Monoclinic Ca2FeBiO6 from first principles

The starting structure is a calculated one from the Alexandria database (agm004969454).

Method
Structure relaxed by r2SCAN in the program VASP. Relaxed separately: PBEsol (VASP) and the machine-learned potential PET-OMat-S.

Computing times, on virtual CPUs of a shared Intel Xeon server
Method | k-points | One run
r2SCAN (VASP) | 7×7×6 | not given
r2SCAN (GPAW) | 7×7×6 | 11 min on 8 CPUs
PBEsol (VASP) | 7×7×6 | not given
MS-B86bl (VASP) | 7×7×6 | not given
LAK (VASP) | 7×7×6 | not given
HSE12 (VASP) | 4×4×4 | not given
HSE06 (VASP) | 6×6×6 | not given
PET-OMat-S | n/a | under 1 s on 1 CPU
PBEsol+DMFT (w2dynamics) | 8×8×8 | not given
One run is the wall time to compute the 10-atom cell from scratch, at fixed geometry with those k-points, plus any analysis of its bands, orbitals and charges, which differs between methods. HSE06 (VASP) takes its exact exchange from every second k-point along each axis. DMFT's k-points and times are for primitive cells, which can have fewer atoms, and one run covers its bands and all the iterations of its loop.

A machine-learned potential finds that this structure, once disturbed, distorts and gains at least 29 meV per atom. r2SCAN tends to overstate a metal's moments. r2SCAN often misses the gap of magnetic compounds like this one. Bulk Ca2FeBiO6 was computed with parallel spins. At its relaxed geometry under PBEsol, one antiparallel start ends about 40 meV per magnetic atom lower, so the moment, gap and stability given are not the ground state's. That test may not hold for r2SCAN, which finds much larger moments.

Structure
data_Ca2FeBiO6
_symmetry_space_group_name_H-M 'C2/m'
_symmetry_Int_Tables_number 12
_cell_length_a 9.651
_cell_length_b 5.626
_cell_length_c 5.623
_cell_angle_alpha 90
_cell_angle_beta 124.67
_cell_angle_gamma 90
loop_
_atom_site_label
_atom_site_fract_x
_atom_site_fract_y
_atom_site_fract_z
O1 0.2559 0 0.147
O2 0.0614 0.2556 0.3182
Ca1 0.2477 0 0.7252
Fe1 0 0.5 0.5
Bi1 0 0 0

Properties
Property | Method and value
Formation energy (eV/atom) | r2SCAN gives −2.111
Spin moment per atom (μB) | r2SCAN gives 0.50, PBEsol gives 0.29
Volume per atom (Å³) | r2SCAN gives 12.55, PET-OMat-S gives 13.01
Bulk modulus (GPa) | PET-OMat-S gives 128

It has no band gap in r2SCAN, and the states at the Fermi level are mainly O p and Fe d. Dynamical mean-field theory (PBEsol+DMFT in w2dynamics; U = 7.2 eV and J = 0.82 eV on Fe d; a static U of 8 eV on O p) describes the paramagnet at 600 K. Such results depend on U and J, and a gap is typically 0.6 eV off. The paramagnet is an insulator, whose states are 40% Fe d just below the gap and 5% just above. It has a gap of about 1.0 eV and unscreened d moments of up to 4.6 μB.

Stability
At 0 K, PET-OMat-S finds it unstable, with imaginary vibration at the zone centre (down to 45i cm⁻¹).